Crystal record: SrCo2Si2O8 (C2)

The starting structure is that of BaAl2Si2O8 (P-3m1), with Al replaced by Co, and Ba replaced by Sr.

VASP relaxed the atoms and the lattice in PBE+U, with PBE PAW potentials (O, Si, Co, Sr_sv), a 520 eV cutoff, Gaussian smearing of 0.05 eV, U = 3.32 eV on Co d and 5×5×3 k-points along the computed cell's own vectors. r2SCAN was run once at that geometry, with no U, from the same starting spins. The spins are collinear and spin–orbit coupling is left out, so no moment has an orbital part. An atom's moment is the part within a sphere round it, so the atoms' moments needn't add up to the cell's. In a test, such moments on V to Ni lay typically 0.2 to 0.4 μB from measured ordered moments. In a test, a search of spin orders like the one below ended with antiparallel spins for three in four known antiferromagnets, and with parallel ones for seven in eight ferromagnets.

Computing times, on virtual CPUs of a shared server
Method | k-points | Work | Runs | Total CPU time
PBE+U (VASP) | 5×5×3 | 1 cell of 13 atoms, relaxed | 85 | 17 h
r2SCAN (VASP) | 5×5×3 | 1 cell of 13 atoms, fixed geometry | 1 | 28 min
A total includes any relaxation, mostly from another method's geometry, and further runs for band edges, spin states, other properties or references, whose cells and meshes can differ.

The PBE+U formation energy is against the pure elements, each relaxed by the same method but with no U on Co. It includes the fitted corrections of Wang et al. (2021) that the Materials Project uses: −0.687 eV for each O and −1.638 eV for each Co. In a test on known compounds, such values lay typically 0.05 eV per atom from measured enthalpies, and over 0.18 in one case of ten. It doesn't show whether the crystal is stable against other compounds.

The crystal is monoclinic (C2). Its 13-atom cell in extended XYZ format, in Å:
13
Lattice="5.2779 0 0 -2.6389 4.5805 -0.0858 0 -0.141 7.9198" pbc="T T T"
O 3.607 2.64 6.226
O 1.135 1.648 6.367
O 3.275 -0.019 6.261
O -1.504 2.774 1.44
O 0.968 1.781 1.581
O 0.636 4.441 1.546
O -0.149 3.014 3.707
O 2.49 1.408 4.099
Si 2.648 1.398 5.725
Si 0.009 3.024 2.081
Co 0.055 2.876 5.457
Co 2.694 1.546 2.35
Sr 2.64 4.431 7.82

Spin moments in μB, in the same order of atoms:
PBE+U: 0.16 0.17 0.14 0.17 0.16 0.14 0.25 0.25 0.02 0.02 3.07 3.07 0.01
r2SCAN: 0.18 0.19 0.15 0.19 0.17 0.15 0.27 0.27 0.02 0.02 3.02 3.02 0.00

Property | Method and value
Net spin moment of the 13-atom cell | PBE+U gives 8.00 μB, r2SCAN gives 8.00 μB
Formation energy | PBE+U gives −2.519 eV/atom
Volume | PBE+U gives 14.72 Å³ per atom

In PBE+U the state given has parallel spins, and a gap at the computed k-points. Its spins started with sizes of 4 μB on Co. The crystal was first relaxed from a start with parallel spins, and two other patterns of signs were then tried at that geometry. The first state was taken further. The nearest other had antiparallel spins that cancel, and lay within 1 meV per atom of Co of it, above or below. So small a difference leaves the true order open. While the symmetry was kept, the lowest of these states had partly filled d levels and no gap. So it was relaxed again with no symmetry, which lets the d orbitals fill otherwise. That lowered it by 130 meV per atom, and gave the structure and values here. The orders weren't compared again. Any distortions of under 0.02 Å were then averaged out. The crystal started in the space group P-3m1 and ended in C2. That change may belong to this one state at 0 K, and need not be seen in a sample.